Relaxed structures: SnSi6C

In SnSi6C, one Sn atom in 4 was replaced by Ge or Sb. All runs used one cell of 32 atoms, in which the atoms and the lattice relaxed.

SnSi6C (P3m1), relaxed in r2SCAN (VASP):
{"group": "P3m1", "cell": {"a": 3.748, "c": 12.625}, "sites": [["C", "1a", 0, 0, 0.9824], ["Si", "1a", 0, 0, 0.2751], ["Si", "1a", 0, 0, 0.4623], ["Si", "1c", "2/3", "1/3", 0.0226], ["Si", "1c", "2/3", "1/3", 0.2098], ["Si", "1c", "2/3", "1/3", 0.5279], ["Si", "1c", "2/3", "1/3", 0.7123], ["Sn", "1a", 0, 0, 0.8075]]}

SnSi6C (P3m1), relaxed in MS-PBEl (VASP):
{"group": "P3m1", "cell": {"a": 3.757, "c": 12.663}, "sites": [["C", "1a", 0, 0, 0.0167], ["Si", "1a", 0, 0, 0.5379], ["Si", "1a", 0, 0, 0.7251], ["Si", "1c", "2/3", "1/3", 0.2878], ["Si", "1c", "2/3", "1/3", 0.4725], ["Si", "1c", "2/3", "1/3", 0.7903], ["Si", "1c", "2/3", "1/3", 0.9775], ["Sn", "1a", 0, 0, 0.1921]]}

Ge substituting for Sn in SnSi6C (P3m1), 1 in 4, relaxed in r2SCAN (VASP):
{"group": "P3m1", "cell": {"a": 7.481, "c": 12.514}, "sites": [["C", "1a", 0, 0, 0.9704], ["C", "3d", 0.5123, 0.0246, 0.9817], ["Ge", "1a", 0, 0, 0.8084], ["Si", "1a", 0, 0, 0.2711], ["Si", "1a", 0, 0, 0.4591], ["Si", "1b", "1/3", "2/3", 0.0207], ["Si", "1b", "1/3", "2/3", 0.2106], ["Si", "1b", "1/3", "2/3", 0.5308], ["Si", "1b", "1/3", "2/3", 0.717], ["Si", "3d", 0.3125, 0.1562, 0.7164], ["Si", "3d", 0.3297, 0.1648, 0.5301], ["Si", "3d", 0.3351, 0.1675, 0.2082], ["Si", "3d", 0.3541, 0.177, 0.0199], ["Si", "3d", 0.5002, 0.0003, 0.2763], ["Si", "3d", 0.5003, 0.0006, 0.4652], ["Sn", "3d", 0.5034, 0.0068, 0.8063]]}

Ge substituting for Sn in SnSi6C (P3m1), 1 in 4, relaxed in PBEsol (GPAW):
{"group": "P3m1", "cell": {"a": 7.434, "c": 12.539}, "sites": [["C", "1a", 0, 0, 0.9728], ["C", "3d", 0.5028, 0.0056, 0.9825], ["Ge", "1a", 0, 0, 0.8107], ["Si", "1a", 0, 0, 0.273], ["Si", "1a", 0, 0, 0.4601], ["Si", "1b", "1/3", "2/3", 0.0213], ["Si", "1b", "1/3", "2/3", 0.21], ["Si", "1b", "1/3", "2/3", 0.5275], ["Si", "1b", "1/3", "2/3", 0.7125], ["Si", "3d", 0.3136, 0.1568, 0.7177], ["Si", "3d", 0.33, 0.165, 0.5315], ["Si", "3d", 0.3335, 0.1667, 0.2068], ["Si", "3d", 0.3391, 0.1696, 0.0185], ["Si", "3d", 0.5007, 0.0014, 0.2755], ["Si", "3d", 0.5012, 0.0024, 0.4639], ["Sn", "3d", 0.5014, 0.0029, 0.8077]]}

Ge substituting for Sn in SnSi6C (P3m1), 1 in 4, relaxed in MS-PBEl (VASP):
{"group": "P3m1", "cell": {"a": 7.502, "c": 12.544}, "sites": [["C", "1a", 0, 0, 0.9689], ["C", "3d", 0.5111, 0.0223, 0.9831], ["Ge", "1a", 0, 0, 0.8066], ["Si", "1a", 0, 0, 0.2713], ["Si", "1a", 0, 0, 0.4594], ["Si", "1b", "1/3", "2/3", 0.0204], ["Si", "1b", "1/3", "2/3", 0.2102], ["Si", "1b", "1/3", "2/3", 0.5305], ["Si", "1b", "1/3", "2/3", 0.717], ["Si", "3d", 0.3134, 0.1567, 0.7164], ["Si", "3d", 0.3299, 0.165, 0.5298], ["Si", "3d", 0.3348, 0.1674, 0.2081], ["Si", "3d", 0.3527, 0.1763, 0.0196], ["Si", "3d", 0.5001, 0.0003, 0.2759], ["Si", "3d", 0.5003, 0.0005, 0.465], ["Sn", "3d", 0.5032, 0.0065, 0.8074]]}

Sb substituting for Sn in SnSi6C (P3m1), 1 in 4, relaxed in r2SCAN (VASP):
{"group": "P3m1", "cell": {"a": 7.582, "c": 12.525}, "sites": [["C", "1a", 0, 0, 0.98], ["C", "3d", 0.5216, 0.0432, 0.9836], ["Sb", "1a", 0, 0, 0.8044], ["Si", "1a", 0, 0, 0.2685], ["Si", "1a", 0, 0, 0.4584], ["Si", "1b", "1/3", "2/3", 0.017], ["Si", "1b", "1/3", "2/3", 0.208], ["Si", "1b", "1/3", "2/3", 0.5337], ["Si", "1b", "1/3", "2/3", 0.7224], ["Si", "3d", 0.0025, 0.5012, 0.2754], ["Si", "3d", 0.0028, 0.5014, 0.4641], ["Si", "3d", 0.3318, 0.1659, 0.5251], ["Si", "3d", 0.3363, 0.1682, 0.7113], ["Si", "3d", 0.3372, 0.1686, 0.2101], ["Si", "3d", 0.3724, 0.1862, 0.0228], ["Sn", "3d", 0.5023, 0.0046, 0.8101]]}

Sb substituting for Sn in SnSi6C (P3m1), 1 in 4, relaxed in PBEsol (GPAW):
{"group": "P3m1", "cell": {"a": 7.54, "c": 12.538}, "sites": [["C", "1a", 0, 0, 0.9814], ["C", "3d", 0.5194, 0.0388, 0.9847], ["Sb", "1a", 0, 0, 0.8072], ["Si", "1a", 0, 0, 0.2683], ["Si", "1a", 0, 0, 0.4574], ["Si", "1b", "1/3", "2/3", 0.0142], ["Si", "1b", "1/3", "2/3", 0.2054], ["Si", "1b", "1/3", "2/3", 0.5339], ["Si", "1b", "1/3", "2/3", 0.7219], ["Si", "3d", 0.0032, 0.5016, 0.4634], ["Si", "3d", 0.0034, 0.5017, 0.275], ["Si", "3d", 0.3316, 0.1658, 0.5251], ["Si", "3d", 0.3356, 0.1678, 0.7113], ["Si", "3d", 0.3376, 0.1688, 0.2095], ["Si", "3d", 0.368, 0.184, 0.0222], ["Sn", "3d", 0.5024, 0.0047, 0.8123]]}

Sb substituting for Sn in SnSi6C (P3m1), 1 in 4, relaxed in MS-PBEl (VASP):
{"group": "P3m1", "cell": {"a": 7.606, "c": 12.552}, "sites": [["C", "1a", 0, 0, 0.9806], ["C", "3d", 0.5209, 0.0418, 0.9846], ["Sb", "1a", 0, 0, 0.8044], ["Si", "1a", 0, 0, 0.2686], ["Si", "1a", 0, 0, 0.4585], ["Si", "1b", "1/3", "2/3", 0.0162], ["Si", "1b", "1/3", "2/3", 0.2074], ["Si", "1b", "1/3", "2/3", 0.5333], ["Si", "1b", "1/3", "2/3", 0.7221], ["Si", "3d", 0.0026, 0.5013, 0.2752], ["Si", "3d", 0.0028, 0.5014, 0.4641], ["Si", "3d", 0.3319, 0.1659, 0.5249], ["Si", "3d", 0.3364, 0.1682, 0.7113], ["Si", "3d", 0.3371, 0.1686, 0.2101], ["Si", "3d", 0.3725, 0.1862, 0.0227], ["Sn", "3d", 0.5021, 0.0042, 0.8101]]}
